Orthorhombic NiAgIn from first principles

NiAgIn was derived from NiAuIn (Imma) by replacing Au by Ag.

How was it computed?
The geometry is from r2SCAN (our DFT code, 500 eV cutoff) under symmetry constraints. Values from PBEsol (our DFT code) follow a separate relaxation.

Computing times, on virtual CPUs of a shared AMD EPYC server
Method | k-points | One run
r2SCAN (our DFT code) | 9×9×9 | 84 s on 1 CPU
PBEsol (our DFT code) | 9×9×9 | 54 s on 1 CPU
TM (VASP) | 9×9×9 | not given
r2SCAN+rVV10 (our DFT code) | 9×9×9 | 46 s on 1 CPU
HSE06 (our DFT code) | 7×7×7 | 51 s on 6 CPUs
HISS (our DFT code) | 7×7×7 | 52 s on 6 CPUs
PBEsol+DMFT (w2dynamics) | 8×8×8 | not given
One run is the wall time to compute the 6-atom cell from scratch, at fixed geometry with those k-points, plus any analysis of its bands, orbitals and charges, which differs between methods. DMFT's k-points and times are for primitive cells, which can have fewer atoms, and one run covers its bands and all the iterations of its loop.

The properties listed below are for a state with no moment on Ni. The plasma energy is the unscreened one, from the bands' slopes on the Fermi surface, which was sampled on a fine grid of its own, and not on the k-mesh. It is not the plasmon's energy, which is shifted by transitions between bands. Among metals that have been measured, Drude fits to optical data mostly come within 10% of such values for simple and noble metals. They are up to about 40% lower for transition metals and their compounds, and lower still for strongly correlated ones. The mean over directions is a root mean square. The product ρλ of resistivity and mean free path follows from the Fermi surface alone, which was sampled on a fine grid of its own, and not on the k-mesh. It assumes one mean free path λ for all electrons, and gives neither ρ nor λ by itself. The smaller it is, the less resistivity a thin film's or wire's surfaces add. As a guide to real films it is rough: among metals that have been measured, fits to resistivity against thickness match it for some, and are larger for most, at times tenfold. The mean over directions is a harmonic one.

What does the calculation predict?
Method | Formation energy (eV/atom) | Volume per atom (Å³) | Drude plasma energy (mean over directions), in eV | Resistivity times mean free path, ρλ (mean over directions), in 10⁻¹⁶ Ω m²
r2SCAN | 0.011 | 18.37 | 3.41 | 21.9
PBEsol | 0.010 | 17.99 | 3.38 | 20.9

It has no band gap in r2SCAN. It has none in HSE06 or HISS either. Dynamical mean-field theory (PBEsol+DMFT in w2dynamics; U = 8.5 eV and J = 0.93 eV on Ni d) describes the paramagnet at 600 K. Such results depend on U and J. The paramagnet is a Fermi liquid. It has a mass enhancement of 1.3 and no large unscreened d moment.

What is known of its stability?
At 0 K, PBEsol finds an imaginary vibration in a supercell of 48 atoms, which may only come from too few k-points.

Where are the atoms?
Orthorhombic, Imma (No. 74), with a = 5.574 Å, b = 6.498 Å, c = 6.085 Å
Ni 4d (1/4, 1/4, 3/4)
In 4b (0, 0, 1/2)
Ag 4a (0, 0, 0)